Relaxed structures: ZnPbGe4N2

In ZnPbGe4N2, every Ge atom was replaced by Si, Ti or Sn. Each began in the structure of ZnPbGe4N2, and the atoms and the lattice relaxed within its symmetry.

ZnPbGe4N2 (P-6m2), unstable to distortion according to a learned potential, relaxed in rVV10 (our DFT code):
{"group": "P-6m2", "cell": {"a": 3.15, "c": 17.103}, "sites": [["Ge", "2g", 0, 0, 0.3242], ["Ge", "2i", "2/3", "1/3", 0.1248], ["N", "2h", "1/3", "2/3", 0.2788], ["Pb", "1f", "2/3", "1/3", 0.5], ["Zn", "1a", 0, 0, 0]]}

ZnPbGe4N2 (P-6m2), unstable to distortion according to a learned potential, relaxed in optB88-vdW (CP2K):
{"group": "P-6m2", "cell": {"a": 3.156, "c": 17.205}, "sites": [["Ge", "2g", 0, 0, 0.3233], ["Ge", "2i", "2/3", "1/3", 0.1251], ["N", "2h", "1/3", "2/3", 0.278], ["Pb", "1f", "2/3", "1/3", 0.5], ["Zn", "1a", 0, 0, 0]]}

ZnPbSi4N2 (P-6m2), unstable to distortion according to a learned potential, relaxed in rVV10 (our DFT code):
{"group": "P-6m2", "cell": {"a": 2.987, "c": 17.68}, "sites": [["N", "2h", "1/3", "2/3", 0.3089], ["Pb", "1f", "2/3", "1/3", 0.5], ["Si", "2g", 0, 0, 0.3393], ["Si", "2i", "2/3", "1/3", 0.1174], ["Zn", "1a", 0, 0, 0]]}

ZnPbSi4N2 (P-6m2), unstable to distortion according to a learned potential, relaxed in optB88-vdW (CP2K):
{"group": "P-6m2", "cell": {"a": 2.982, "c": 17.579}, "sites": [["N", "2h", "1/3", "2/3", 0.3071], ["Pb", "1f", "2/3", "1/3", 0.5], ["Si", "2g", 0, 0, 0.3382], ["Si", "2i", "2/3", "1/3", 0.1191], ["Zn", "1a", 0, 0, 0]]}

ZnPbTi4N2 (P-6m2), relaxed in rVV10 (our DFT code):
{"group": "P-6m2", "cell": {"a": 3.139, "c": 13.588}, "sites": [["N", "2h", "1/3", "2/3", 0.2396], ["Pb", "1f", "2/3", "1/3", 0.5], ["Ti", "2g", 0, 0, 0.3208], ["Ti", "2i", "2/3", "1/3", 0.1603], ["Zn", "1a", 0, 0, 0]]}

ZnPbTi4N2 (P-6m2), relaxed in optB88-vdW (CP2K):
{"group": "P-6m2", "cell": {"a": 3.133, "c": 13.496}, "sites": [["N", "2h", "1/3", "2/3", 0.2402], ["Pb", "1f", "2/3", "1/3", 0.5], ["Ti", "2g", 0, 0, 0.3201], ["Ti", "2i", "2/3", "1/3", 0.1614], ["Zn", "1a", 0, 0, 0]]}

ZnPbSn4N2 (P-6m2), unstable to distortion according to a learned potential, relaxed in rVV10 (our DFT code):
{"group": "P-6m2", "cell": {"a": 3.405, "c": 17.406}, "sites": [["N", "2h", "1/3", "2/3", 0.256], ["Pb", "1f", "2/3", "1/3", 0.5], ["Sn", "2g", 0, 0, 0.318], ["Sn", "2i", "2/3", "1/3", 0.1349], ["Zn", "1a", 0, 0, 0]]}

ZnPbSn4N2 (P-6m2), unstable to distortion according to a learned potential, relaxed in optB88-vdW (CP2K):
{"group": "P-6m2", "cell": {"a": 3.438, "c": 17.657}, "sites": [["N", "2h", "1/3", "2/3", 0.2591], ["Pb", "1f", "2/3", "1/3", 0.5], ["Sn", "2g", 0, 0, 0.3173], ["Sn", "2i", "2/3", "1/3", 0.1323], ["Zn", "1a", 0, 0, 0]]}

ZnPbSi4N2 (P-6m2), held on the lattice of ZnPbGe4N2, relaxed in r2SCAN+rVV10 (our DFT code):
{"group": "P-6m2", "cell": {"a": 3.075, "c": 17.191}, "sites": [["N", "2h", "1/3", "2/3", 0.3154], ["Pb", "1f", "2/3", "1/3", 0.5], ["Si", "2g", 0, 0, 0.343], ["Si", "2i", "2/3", "1/3", 0.1141], ["Zn", "1a", 0, 0, 0]]}

ZnPbSi4N2 (P-6m2), held on the lattice of ZnPbGe4N2, relaxed in rVV10 (our DFT code):
{"group": "P-6m2", "cell": {"a": 3.15, "c": 17.102}, "sites": [["N", "2h", "1/3", "2/3", 0.309], ["Pb", "1f", "2/3", "1/3", 0.5], ["Si", "2g", 0, 0, 0.3367], ["Si", "2i", "2/3", "1/3", 0.1151], ["Zn", "1a", 0, 0, 0]]}

ZnPbSi4N2 (P-6m2), held on the lattice of ZnPbGe4N2, relaxed in optB88-vdW (CP2K):
{"group": "P-6m2", "cell": {"a": 3.157, "c": 17.153}, "sites": [["N", "2h", "1/3", "2/3", 0.3086], ["Pb", "1f", "2/3", "1/3", 0.5], ["Si", "2g", 0, 0, 0.3367], ["Si", "2i", "2/3", "1/3", 0.1158], ["Zn", "1a", 0, 0, 0]]}
